Orthorhombic Pb3ZrNb2O9 from first principles

This crystal was built from Pb3ZrTi2O9 (Cmm2; itself made from PbTiO3 by substitution) by replacing Ti by Nb.

Method
We optimised the atoms and lattice with plane-wave PBE in GPAW, keeping the symmetry. For comparison we relaxed it with the machine-learned potential MACE-MPA-0.

Computing times, on virtual CPUs of a shared server
Method | k-points | One run
PBE (GPAW) | 6×6×7 | 6.2 min on 8 CPUs
MACE-MPA-0 | n/a | under 1 s on 1 CPU
One run is the wall time to compute the 15-atom cell from scratch, at fixed geometry with those k-points, plus any analysis of its bands, orbitals and charges, which differs between methods.

The density of states is a broadened average over interpolated bands, and can be 20% or more from the value at the Fermi level itself.

Structure
data_Pb3ZrNb2O9
_symmetry_space_group_name_H-M 'Cmm2'
_symmetry_Int_Tables_number 35
_cell_length_a 5.891
_cell_length_b 17.392
_cell_length_c 4.109
_cell_angle_alpha 90
_cell_angle_beta 90
_cell_angle_gamma 90
loop_
_atom_site_label
_atom_site_fract_x
_atom_site_fract_y
_atom_site_fract_z
O1 0.25 0.25 0.4785
O2 0.2535 0.0861 0.4956
O3 0 0.33 0.9761
O4 0 0 0.9678
Nb1 0 0.3289 0.4666
Zr1 0 0 0.4551
Pb1 0 0.1639 0.9027
Pb2 0 0.5 0.8763

Stability
At 0 K, MACE-MPA-0 finds almost no stiffness against one strain.

Properties
Method | Formation energy (eV/atom) | Volume per atom (Å³) | Density of states within 0.4 eV of E_F (states/eV per atom)
PBE | −2.136 | 14.03 | 0.29
MACE-MPA-0 | −2.238 | 14.65 | n/a

It has no band gap in PBE, and the states at the Fermi level are mainly Nb d.